Relaxed structures: TaWC

Films of TaWC with (11-20) faces were cut to different thicknesses. Each has the bulk's composition, and bare surfaces. The in-plane lattice was held at the bulk's, and all atoms relaxed.

The (11-20) surface of TaWC (P3m1), 4.6 Å film, relaxed in PBEsol:
9
Lattice="4.7404 0 0 0 5.3222 0 0 0 16.0727" pbc="T T F"
C 4.704 2.662 6.5
Ta 1.162 4.376 6.58
W 3.579 0.974 6.736
Ta 1.296 1.781 8.036
W 3.493 3.542 8.036
C 0.023 5.265 8.036
W 3.579 0.974 9.336
Ta 1.162 4.376 9.492
C 4.704 2.662 9.572

The (11-20) surface of TaWC (P3m1), 4.6 Å film, relaxed in r2SCAN:
9
Lattice="4.7576 0 0 0 5.3469 0 0 0 16.0727" pbc="T T F"
C 4.726 2.674 6.496
Ta 1.151 4.4 6.561
W 3.596 0.976 6.74
Ta 1.307 1.797 8.036
W 3.501 3.557 8.036
C 0.035 5.282 8.036
W 3.596 0.976 9.333
Ta 1.151 4.4 9.512
C 4.726 2.674 9.576

The (11-20) surface of TaWC (P3m1), 6.1 Å film, relaxed in PBEsol:
12
Lattice="4.7404 0 0 0 5.3222 0 0 0 17.609" pbc="T T F"
C 4.699 2.643 6.474
Ta 1.229 4.352 6.606
W 3.533 0.996 6.738
Ta 1.244 1.749 8.002
W 3.526 3.586 7.979
C 4.732 5.302 8.044
W 3.526 0.925 9.63
C 4.732 2.641 9.565
Ta 1.244 4.41 9.607
W 3.533 3.657 10.872
Ta 1.229 1.69 11.003
C 4.699 5.304 11.135

The (11-20) surface of TaWC (P3m1), 6.1 Å film, relaxed in r2SCAN:
12
Lattice="4.7576 0 0 0 5.3469 0 0 0 17.609" pbc="T T F"
C 4.718 2.65 6.462
Ta 1.245 4.361 6.597
W 3.532 1.014 6.736
Ta 1.249 1.749 7.996
W 3.536 3.615 7.966
C 4.751 5.325 8.024
W 3.536 0.941 9.643
C 4.751 2.652 9.585
Ta 1.249 4.423 9.613
W 3.532 3.687 10.873
Ta 1.245 1.687 11.012
C 4.718 5.324 11.147

The (11-20) surface of TaWC (P3m1), 7.7 Å film, relaxed in PBEsol:
15
Lattice="4.7404 0 0 0 5.3222 0 0 0 19.1454" pbc="T T F"
C 4.692 2.646 6.488
Ta 1.212 4.353 6.606
W 3.529 1 6.735
Ta 1.262 1.753 8.002
W 3.518 3.571 8.007
C 4.732 5.304 8.024
W 3.595 0.899 9.573
C 4.724 2.664 9.573
Ta 1.195 4.424 9.573
Ta 1.262 1.753 11.144
W 3.518 3.571 11.138
C 4.732 5.304 11.122
W 3.529 1 12.41
Ta 1.212 4.353 12.539
C 4.692 2.646 12.657

The (11-20) surface of TaWC (P3m1), 7.7 Å film, relaxed in r2SCAN:
15
Lattice="4.7576 0 0 0 5.3469 0 0 0 19.1454" pbc="T T F"
C 4.714 2.654 6.475
Ta 1.214 4.372 6.589
W 3.534 1.007 6.727
Ta 1.274 1.759 7.991
W 3.525 3.592 7.99
C 4.75 5.328 8.014
W 3.611 0.908 9.573
C 4.743 2.678 9.573
Ta 1.198 4.439 9.573
C 4.75 5.328 11.131
Ta 1.274 1.759 11.155
W 3.525 3.592 11.155
W 3.534 1.007 12.418
Ta 1.214 4.372 12.556
C 4.714 2.654 12.67
